Crystal record: TiScO3 (Pm-3m)

TiScO3 was built from TiBiO3 (R-3m; itself made from BiFeO3 by substitution) by replacing Bi by Sc.

How was it computed?
We optimised the atoms and lattice with plane-wave r2SCAN in VASP, keeping the symmetry. For comparison we relaxed it with the machine-learned potential PET-OMat-S.

Computing times, on virtual CPUs of a shared Intel Xeon server
Method | k-points | One run
r2SCAN (VASP) | 10×10×10 | 1.7 min on 1 CPU
SCAN (VASP) | 10×10×10 | 2.4 min on 1 CPU
PET-OMat-S | n/a | under 1 s on 1 CPU
One run is the wall time to compute the 5-atom cell from scratch, at fixed geometry with those k-points, plus any analysis of its bands, orbitals and charges, which differs between methods.

A machine-learned potential finds that this structure, once disturbed, distorts and gains at least 406 meV per atom. The density of states is a broadened average over interpolated bands, and can be 20% or more from the value at the Fermi level itself.

Where are the atoms?
The crystal is cubic (Pm-3m). Its primitive cell in POSCAR format:
TiScO3
1.0
2.6988 1.5582 2.2036
-2.6988 1.5582 2.2036
0 -3.1163 2.2036
O Ti Sc
3 1 1
Direct
0 0.5 0.5
0.5 0 0.5
0.5 0.5 0
0.5 0.5 0.5
0 0 0

What does the calculation predict?
Property | Method and value
Formation energy (eV/atom) | r2SCAN gives −2.989
Volume per atom (Å³) | r2SCAN gives 11.12, PET-OMat-S gives 11.41
Bulk modulus (GPa) | PET-OMat-S gives 192
Density of states at E_F (states/eV per atom) | r2SCAN gives 0.57
Highest phonon at Γ (cm⁻¹) | r2SCAN gives 716, PET-OMat-S gives 664

It has no band gap in r2SCAN, and the states at the Fermi level are mainly Sc d and Ti d.

What is known of its stability?
At 0 K, r2SCAN finds it unstable, with imaginary vibration at the zone centre (down to 196i cm⁻¹).